Relaxed structures from a DFT study of B on Ge's site in GeSi (F-43m); ordered model

They can include metastable forms, forms that only their symmetry keeps from distorting, and reference structures, such as a clean host or a free molecule. Many lattices were held, and may come from another functional.

A supercell with the defect (1 B, 31 Ge and 32 Si atoms, charge -1), relaxed in r2SCAN:
64
Lattice="0 11.1066 0 -11.1066 0 0 0 0 11.1066" pbc="T T T"
Ge -5.553 0.001 0
B 0 0.001 0
Ge -8.385 2.722 0.014
Ge -5.553 5.554 0
Ge 0 5.554 0
Ge -2.721 8.386 0.014
Si -9.893 1.214 1.214
Si -1.214 9.894 1.214
Si -4.154 1.389 1.388
Si -6.965 4.142 1.382
Si -1.388 4.154 1.388
Si -9.718 6.954 1.388
Si -4.141 6.966 1.381
Si -6.953 9.719 1.388
Ge -8.385 0.015 2.721
Ge -11.093 2.722 2.721
Ge -0.014 8.386 2.721
Ge -2.721 11.093 2.721
Ge -5.555 2.774 2.773
Ge -8.334 5.552 2.773
Ge -2.773 5.556 2.773
Ge -5.551 8.334 2.773
Si -6.965 1.382 4.141
Si -9.725 4.142 4.141
Si -1.381 6.966 4.141
Si -4.141 9.726 4.141
Si -1.388 1.389 4.154
Si -4.164 4.165 4.164
Si -6.942 6.943 4.164
Si -9.718 9.719 4.154
Ge -5.553 0.001 5.553
Ge 0 0.001 5.553
Ge -8.334 2.774 5.551
Ge -2.773 2.774 5.555
Ge -5.553 5.554 5.553
Ge 0 5.554 5.553
Ge -8.334 8.334 5.555
Ge -2.773 8.334 5.551
Si -6.942 4.165 6.942
Si -4.164 6.943 6.942
Si -9.718 1.389 6.953
Si -4.141 1.382 6.966
Si -1.381 4.142 6.966
Si -9.725 6.966 6.966
Si -6.966 9.726 6.966
Si -1.388 9.719 6.953
Ge -5.551 2.774 8.334
Ge -8.333 5.556 8.334
Ge -2.773 5.552 8.334
Ge -5.555 8.334 8.334
Ge -2.721 0.015 8.386
Ge -0.014 2.722 8.386
Ge -11.092 8.386 8.386
Ge -8.386 11.093 8.386
Si -6.953 1.389 9.718
Si -4.141 4.142 9.725
Si -9.718 4.154 9.718
Si -6.965 6.966 9.725
Si -1.388 6.954 9.718
Si -4.153 9.719 9.718
Si -1.213 1.214 9.893
Si -9.893 9.894 9.893
Ge -2.721 2.721 11.093
Ge -8.385 8.386 11.093

A supercell with the defect (1 B, 107 Ge and 108 Si atoms, charge -1), relaxed in r2SCAN:
216
Lattice="0 16.6599 0 -16.6599 0 0 0 0 16.6599" pbc="T T T"
Ge -11.121 0 0
Ge -5.539 0.001 0
Ge -13.947 2.713 0.017
Ge -8.33 2.774 0
Ge -11.127 5.532 0.003
Ge 0 5.539 0
Ge -13.886 8.33 0
Ge -8.33 8.33 0
Ge -2.773 8.33 0
Ge -5.531 11.129 0.001
Ge 0.001 11.121 0
Ge -8.329 13.887 0
Ge -2.711 13.949 0.013
Si -15.453 1.207 1.21
Si -1.206 15.454 1.206
Si -9.724 1.385 1.385
Si -4.147 1.389 1.389
Si -12.533 4.127 1.38
Si -1.39 4.146 1.39
Si -6.938 4.161 1.388
Si -15.275 6.935 1.385
Si -9.728 6.932 1.385
Si -4.161 6.938 1.388
Si -12.499 9.722 1.388
Si -6.932 9.728 1.385
Si -1.385 9.724 1.385
Si -15.271 12.513 1.389
Si -9.722 12.499 1.388
Si -4.126 12.534 1.378
Si -12.514 15.27 1.39
Si -6.936 15.275 1.385
Ge -13.947 0.015 2.712
Ge -16.645 2.713 2.712
Ge -0.013 13.949 2.711
Ge -2.711 16.647 2.711
Ge -8.329 0 2.773
Ge -11.117 2.772 2.772
Ge -5.546 2.773 2.772
Ge -13.888 5.543 2.772
Ge -2.772 5.548 2.772
Ge -8.33 5.551 2.774
Ge -11.109 8.329 2.774
Ge -5.55 8.332 2.773
Ge 0 8.33 2.773
Ge -13.887 11.113 2.772
Ge -8.328 11.11 2.773
Ge -2.771 11.119 2.771
Ge -11.112 13.888 2.772
Ge -5.541 13.889 2.771
Si -12.533 1.379 4.127
Si -1.389 1.389 4.147
Si -15.281 4.126 4.127
Si -1.378 12.534 4.126
Si -15.271 15.271 4.147
Si -4.126 15.282 4.126
Si -6.938 1.388 4.161
Si -9.723 4.16 4.161
Si -4.164 4.164 4.164
Si -12.5 6.936 4.161
Si -6.942 6.942 4.163
Si -1.388 6.938 4.161
Si -15.272 9.722 4.161
Si -9.718 9.718 4.163
Si -4.16 9.724 4.16
Si -12.496 12.496 4.164
Si -6.936 12.5 4.16
Si -9.722 15.272 4.161
Ge -11.127 0.003 5.532
Ge -5.531 -0.001 5.531
Ge 0 0.001 5.539
Ge -13.888 2.772 5.542
Ge -2.772 2.773 5.546
Ge -16.657 5.533 5.532
Ge -2.773 8.332 5.55
Ge -0.001 11.129 5.531
Ge -13.887 13.888 5.546
Ge -8.328 13.887 5.55
Ge -2.771 13.889 5.541
Ge -8.33 2.774 5.55
Ge -11.108 5.552 5.551
Ge -5.552 5.553 5.552
Ge -13.886 8.329 5.55
Ge -8.33 8.33 5.552
Ge -11.107 11.108 5.552
Ge -5.551 11.109 5.551
Si -15.275 1.385 6.936
Si -9.728 1.385 6.933
Si -4.161 1.388 6.938
Si -12.5 4.16 6.937
Si -6.942 4.163 6.942
Si -1.388 4.161 6.938
Si -15.275 6.932 6.933
Si -9.72 6.94 6.941
Si -4.163 6.942 6.942
Si -12.497 9.718 6.942
Si -6.941 9.719 6.941
Si -1.385 9.728 6.932
Si -15.272 12.499 6.938
Si -9.718 12.497 6.942
Si -4.16 12.5 6.936
Si -12.499 15.272 6.938
Si -6.932 15.275 6.932
Si -1.385 15.275 6.936
Ge -13.886 0 8.33
Ge -8.33 0 8.33
Ge -2.773 0 8.329
Ge -11.11 2.774 8.329
Ge -5.55 2.774 8.33
Ge 0 2.774 8.33
Ge -13.886 5.55 8.329
Ge -8.33 5.552 8.33
Ge -2.774 5.551 8.33
Ge -11.108 8.33 8.33
Ge -5.552 8.33 8.33
Ge 0 8.33 8.33
Ge -13.886 11.109 8.33
Ge -8.33 11.108 8.33
Ge -2.773 11.11 8.328
Ge -11.109 13.886 8.33
Ge -5.55 13.887 8.328
Ge 0 13.887 8.329
Si -12.5 1.387 9.723
Si -6.933 1.385 9.728
Si -1.385 1.385 9.724
Si -15.273 4.16 9.723
Si -9.719 4.162 9.719
Si -4.161 4.16 9.723
Si -12.498 6.941 9.719
Si -6.941 6.94 9.72
Si -1.385 6.932 9.728
Si -15.275 9.727 9.728
Si -9.72 9.719 9.72
Si -4.163 9.718 9.718
Si -12.5 12.499 9.723
Si -6.942 12.497 9.718
Si -1.388 12.499 9.722
Si -15.275 15.274 9.724
Si -9.728 15.274 9.728
Si -4.161 15.272 9.722
Ge -5.532 0.003 11.127
Ge 0 0 11.121
Ge -13.889 2.771 11.114
Ge -8.329 2.774 11.11
Ge -2.772 2.772 11.117
Ge -0.003 5.532 11.127
Ge -11.108 5.552 11.108
Ge -5.551 5.552 11.108
Ge -13.886 8.331 11.11
Ge -8.33 8.33 11.108
Ge -2.774 8.329 11.109
Ge -16.657 11.128 11.127
Ge -11.108 11.109 11.108
Ge -5.552 11.108 11.107
Ge -13.888 13.888 11.117
Ge -8.33 13.886 11.109
Ge -2.772 13.888 11.112
Ge -11.127 16.657 11.127
Si -15.272 1.388 12.516
Si -9.723 1.387 12.5
Si -4.127 1.379 12.533
Si -1.38 4.127 12.533
Si -12.498 4.162 12.498
Si -6.937 4.16 12.5
Si -15.273 6.937 12.5
Si -9.719 6.941 12.498
Si -4.161 6.936 12.5
Si -12.5 9.723 12.5
Si -6.942 9.718 12.497
Si -1.388 9.722 12.499
Si -15.281 12.533 12.533
Si -9.723 12.499 12.5
Si -4.164 12.496 12.496
Si -12.533 15.279 12.533
Si -6.938 15.272 12.499
Si -1.39 15.27 12.514
Ge -8.33 0 13.886
Ge -2.712 0.014 13.947
Ge -0.017 2.713 13.947
Ge -11.114 2.771 13.889
Ge -5.542 2.772 13.888
Ge -13.889 5.546 13.889
Ge -2.772 5.543 13.888
Ge -8.329 5.55 13.886
Ge -11.11 8.331 13.886
Ge -5.55 8.329 13.886
Ge 0 8.33 13.886
Ge -13.888 11.118 13.888
Ge -8.33 11.11 13.886
Ge -2.771 11.113 13.887
Ge -16.645 13.948 13.946
Ge -11.117 13.888 13.888
Ge -5.546 13.888 13.887
Ge -13.947 16.643 13.947
Si -12.516 1.388 15.272
Si -6.936 1.385 15.275
Si -15.272 4.144 15.272
Si -4.127 4.126 15.281
Si -9.723 4.16 15.273
Si -12.5 6.937 15.273
Si -6.933 6.932 15.275
Si -1.385 6.935 15.275
Si -15.275 9.723 15.275
Si -9.728 9.727 15.275
Si -4.161 9.722 15.272
Si -12.533 12.533 15.281
Si -6.938 12.499 15.272
Si -1.389 12.513 15.271
Si -9.724 15.274 15.275
Si -4.147 15.271 15.271
Si -1.21 1.207 15.453
Si -15.453 15.45 15.453
Ge -2.712 2.713 16.645
Ge -13.947 13.948 16.645
B -16.657 0.003 16.657
Ge -5.532 5.533 16.657
Ge -11.127 11.128 16.657

A supercell with the defect (1 B, 31 Ge and 32 Si atoms, charge -1), relaxed in HSE06 with r2SCAN's correction to the forces for the k-mesh:
64
Lattice="0 11.0927 0 -11.0927 0 0 0 0 11.0927" pbc="T T T"
Ge -5.546 0.001 -0.001
B 0 0 0
Ge -8.375 2.718 0.014
Ge -5.545 5.547 -0.001
Ge 0.001 5.547 -0.001
Ge -2.716 8.377 0.014
Si -9.882 1.21 1.211
Si -1.212 9.881 1.212
Si -4.149 1.386 1.387
Si -6.958 4.135 1.38
Si -1.387 4.147 1.387
Si -9.707 6.944 1.387
Si -4.136 6.956 1.38
Si -6.945 9.706 1.387
Ge -8.375 0.015 2.716
Ge -11.077 2.717 2.716
Ge -0.014 8.377 2.716
Ge -2.716 11.079 2.716
Ge -5.548 2.77 2.768
Ge -8.323 5.545 2.768
Ge -2.768 5.549 2.768
Ge -5.544 8.324 2.768
Si -6.958 1.379 4.136
Si -1.387 1.386 4.149
Si -9.714 4.135 4.136
Si -1.38 6.956 4.136
Si -9.707 9.706 4.149
Si -4.137 9.712 4.136
Si -4.16 4.158 4.16
Si -6.935 6.933 4.16
Ge -5.546 0.001 5.546
Ge 0.001 0.001 5.546
Ge -8.322 2.77 5.543
Ge -2.768 2.77 5.548
Ge -5.545 5.547 5.546
Ge 0.001 5.547 5.545
Ge -8.323 8.324 5.548
Ge -2.768 8.324 5.544
Si -9.707 1.386 6.945
Si -6.934 4.158 6.934
Si -4.16 6.933 6.935
Si -1.387 9.706 6.945
Si -4.136 1.379 6.958
Si -1.38 4.135 6.958
Si -9.714 6.957 6.958
Si -6.958 9.713 6.958
Ge -5.543 2.77 8.322
Ge -8.322 5.549 8.322
Ge -2.768 5.545 8.323
Ge -5.548 8.324 8.323
Ge -2.716 0.015 8.375
Ge -0.014 2.718 8.375
Ge -11.077 8.377 8.376
Ge -8.375 11.079 8.375
Si -6.945 1.386 9.707
Si -9.707 4.148 9.707
Si -4.136 4.135 9.714
Si -1.387 6.944 9.707
Si -6.958 6.957 9.714
Si -4.149 9.706 9.707
Si -1.211 1.21 9.882
Si -9.883 9.881 9.883
Ge -2.716 2.717 11.077
Ge -8.376 8.377 11.077

A supercell with the defect (1 B, 31 Ge and 32 Si atoms, charge -1), relaxed in PBEsol with r2SCAN's correction to the forces for the k-mesh:
64
Lattice="0 11.1205 0 -11.1205 0 0 0 0 11.1205" pbc="T T T"
Ge -5.56 0.001 -0.001
Ge -8.4 2.721 0.018
Ge -5.56 5.561 -0.001
Ge 0.001 5.561 -0.001
Ge -2.719 8.402 0.016
Si -9.915 1.206 1.208
Si -1.206 9.914 1.206
Si -4.158 1.389 1.391
Si -6.976 4.144 1.383
Si -1.391 4.157 1.391
Si -9.731 6.962 1.391
Si -4.145 6.976 1.382
Si -6.963 9.73 1.39
Ge -8.4 0.017 2.719
Ge -11.104 2.721 2.719
Ge -0.016 8.402 2.719
Ge -2.719 11.105 2.719
Ge -5.562 2.777 2.776
Ge -8.344 5.559 2.776
Ge -2.775 5.563 2.775
Ge -5.558 8.345 2.775
Si -6.977 1.382 4.145
Si -9.739 4.144 4.145
Si -1.382 6.976 4.145
Si -4.145 9.738 4.145
Si -1.391 1.389 4.158
Si -4.17 4.169 4.17
Si -6.952 6.951 4.17
Si -9.731 9.73 4.158
Ge -5.56 0 5.56
Ge 0.001 0.001 5.56
Ge -8.344 2.776 5.558
Ge -2.776 2.777 5.562
Ge -5.56 5.561 5.56
Ge 0.001 5.561 5.56
Ge -8.344 8.345 5.561
Ge -2.775 8.345 5.558
Si -9.731 1.389 6.964
Si -4.145 1.382 6.977
Si -1.383 4.144 6.976
Si -6.952 4.169 6.952
Si -9.739 6.975 6.977
Si -4.17 6.951 6.952
Si -6.976 9.737 6.977
Si -1.391 9.73 6.963
Ge -5.558 2.776 8.344
Ge -8.344 5.563 8.344
Ge -2.776 5.559 8.344
Ge -5.561 8.345 8.344
Ge -2.719 0.017 8.4
Ge -0.018 2.721 8.4
Ge -11.103 8.401 8.4
Ge -8.4 11.103 8.4
Si -6.964 1.389 9.731
Si -4.145 4.144 9.739
Si -9.731 4.157 9.731
Si -6.977 6.975 9.739
Si -1.39 6.962 9.731
Si -4.158 9.73 9.731
Si -1.208 1.206 9.915
Si -9.915 9.912 9.915
B -11.119 0.002 11.119
Ge -2.719 2.721 11.104
Ge -8.4 8.401 11.103
